YScAg2 (Fm-3m)

This crystal was modelled from YScCu2 (Fm-3m) by replacing Cu by Ag.

The geometry is from r2SCAN (our DFT code, 500 eV cutoff) under symmetry constraints. Values from the hybrid HSE06 (our DFT code) follow a separate relaxation.

Computing times, on virtual CPUs of a shared AMD EPYC server
Method | k-points | One run
r2SCAN (our DFT code) | 10×10×10 | 24 s on 1 CPU
SCAN (VASP) | 10×10×10 | not given
HSE06 (our DFT code) | 8×8×8 | 27 s on 4 CPUs
One run is the wall time to compute the 4-atom cell from scratch, at fixed geometry with those k-points, plus any analysis of its bands, orbitals and charges, which differs between methods.

The plasma energy is the unscreened one, from the bands' slopes on the Fermi surface, which was sampled on a fine grid of its own, and not on the k-mesh. It is not the plasmon's energy, which is shifted by transitions between bands. Among metals that have been measured, Drude fits to optical data mostly come within 10% of such values for simple and noble metals. They are up to about 40% lower for transition metals and their compounds, and lower still for strongly correlated ones. The product ρλ of resistivity and mean free path follows from the Fermi surface alone, which was sampled on a fine grid of its own, and not on the k-mesh. It assumes one mean free path λ for all electrons, and gives neither ρ nor λ by itself. The smaller it is, the less resistivity a thin film's or wire's surfaces add. As a guide to real films it is rough: among metals that have been measured, fits to resistivity against thickness match it for some, and are larger for most, at times tenfold. HSE06 tends to make a metal's bands too wide and its moments too large, so a GGA is often nearer to measurement.

{"space_group": "Fm-3m (No. 225)", "abc_angstrom": [7.054, 7.054, 7.054], "angles": [90, 90, 90], "sites": [["Sc", "4b", 0, 0, 0.5], ["Ag", "8c", 0.25, 0.25, 0.25], ["Y", "4a", 0, 0, 0]]}

Property | r2SCAN | HSE06
Formation energy (eV/atom) | −0.297 | −0.304
Volume per atom (Å³) | 21.94 | 22.28
Drude plasma energy (mean over directions), in eV | 4.84 | n/a
Resistivity times mean free path, ρλ (mean over directions), in 10⁻¹⁶ Ω m² | 12.0 | n/a

It has no band gap in r2SCAN, and the states at the Fermi level are mainly Sc d and Y d. It has none in HSE06 either.

At 0 K, r2SCAN finds no imaginary vibration at the zone centre, though PBEsol in our DFT code finds an imaginary vibration in a supercell of 256 atoms, which may only come from too few k-points.